Relaxed structures: YScO3

Biaxial strain was applied to YScO3 in the (0001) plane. Positive strain is tensile. Indices refer to the conventional cell of the ordered crystal (P63/mmc). The atoms and the rest of the lattice relaxed, so that the only stress is the imposed one.

YScO3 (P63/mmc), unstable to distortion according to a learned potential, relaxed in PBE (VASP):
{"group": "P6_3/mmc", "cell": {"a": 3.582, "c": 12.39}, "sites": [["O", "2b", 0, 0, 0.25], ["O", "4f", "1/3", "2/3", 0.0824], ["Sc", "2c", "1/3", "2/3", 0.25], ["Y", "2a", 0, 0, 0]]}

YScO3 (P63/mmc), unstable to distortion according to a learned potential, relaxed in LAK (VASP):
{"group": "P6_3/mmc", "cell": {"a": 3.597, "c": 12.417}, "sites": [["O", "2b", 0, 0, 0.25], ["O", "4f", "1/3", "2/3", 0.0825], ["Sc", "2c", "1/3", "2/3", 0.25], ["Y", "2a", 0, 0, 0]]}

YScO3 (P63/mmc), unstable to distortion according to a learned potential, relaxed in LDA (CP2K):
{"group": "P6_3/mmc", "cell": {"a": 3.519, "c": 12.037}, "sites": [["O", "2b", 0, 0, 0.25], ["O", "4f", "1/3", "2/3", 0.0817], ["Sc", "2c", "1/3", "2/3", 0.25], ["Y", "2a", 0, 0, 0]]}

YScO3 (P63/mmc), -1.5% biaxial strain in the (0001) plane, relaxed in PBE (VASP):
{"group": "P6_3/mmc", "cell": {"a": 3.528, "c": 12.562}, "sites": [["O", "2b", 0, 0, 0.25], ["O", "4f", "1/3", "2/3", 0.0836], ["Sc", "2c", "1/3", "2/3", 0.25], ["Y", "2a", 0, 0, 0]]}

YScO3 (P63/mmc), -1.5% biaxial strain in the (0001) plane, relaxed in LAK (VASP):
{"group": "P6_3/mmc", "cell": {"a": 3.543, "c": 12.582}, "sites": [["O", "2b", 0, 0, 0.25], ["O", "4f", "1/3", "2/3", 0.0837], ["Sc", "2c", "1/3", "2/3", 0.25], ["Y", "2a", 0, 0, 0]]}

YScO3 (P63/mmc), +1.5% biaxial strain in the (0001) plane, relaxed in PBE (VASP):
{"group": "P6_3/mmc", "cell": {"a": 3.636, "c": 12.212}, "sites": [["O", "2b", 0, 0, 0.25], ["O", "4f", "1/3", "2/3", 0.0811], ["Sc", "2c", "1/3", "2/3", 0.25], ["Y", "2a", 0, 0, 0]]}

YScO3 (P63/mmc), +1.5% biaxial strain in the (0001) plane, relaxed in LAK (VASP):
{"group": "P6_3/mmc", "cell": {"a": 3.651, "c": 12.247}, "sites": [["O", "2b", 0, 0, 0.25], ["O", "4f", "1/3", "2/3", 0.0813], ["Sc", "2c", "1/3", "2/3", 0.25], ["Y", "2a", 0, 0, 0]]}

YScO3 (P63/mmc), +3% biaxial strain in the (0001) plane, relaxed in PBE (VASP):
{"group": "P6_3/mmc", "cell": {"a": 3.689, "c": 12.03}, "sites": [["O", "2b", 0, 0, 0.25], ["O", "4f", "1/3", "2/3", 0.0797], ["Sc", "2c", "1/3", "2/3", 0.25], ["Y", "2a", 0, 0, 0]]}

YScO3 (P63/mmc), +3% biaxial strain in the (0001) plane, relaxed in LAK (VASP):
{"group": "P6_3/mmc", "cell": {"a": 3.705, "c": 12.065}, "sites": [["O", "2b", 0, 0, 0.25], ["O", "4f", "1/3", "2/3", 0.0799], ["Sc", "2c", "1/3", "2/3", 0.25], ["Y", "2a", 0, 0, 0]]}

YScO3 (P63/mmc), +3% biaxial strain in the (0001) plane, relaxed in LDA (CP2K):
{"group": "P6_3/mmc", "cell": {"a": 3.624, "c": 11.67}, "sites": [["O", "2b", 0, 0, 0.25], ["O", "4f", "1/3", "2/3", 0.0787], ["Sc", "2c", "1/3", "2/3", 0.25], ["Y", "2a", 0, 0, 0]]}

YScO3 (P63/mmc), +3% biaxial strain in the (0001) plane, other dimensions held, relaxed in PBE (VASP):
{"group": "P6_3/mmc", "cell": {"a": 3.689, "c": 12.39}, "sites": [["O", "2b", 0, 0, 0.25], ["O", "4f", "1/3", "2/3", 0.0814], ["Sc", "2c", "1/3", "2/3", 0.25], ["Y", "2a", 0, 0, 0]]}

YScO3 (P63/mmc), +3% biaxial strain in the (0001) plane, other dimensions held, relaxed in LAK (VASP):
{"group": "P6_3/mmc", "cell": {"a": 3.705, "c": 12.416}, "sites": [["O", "2b", 0, 0, 0.25], ["O", "4f", "1/3", "2/3", 0.0815], ["Sc", "2c", "1/3", "2/3", 0.25], ["Y", "2a", 0, 0, 0]]}
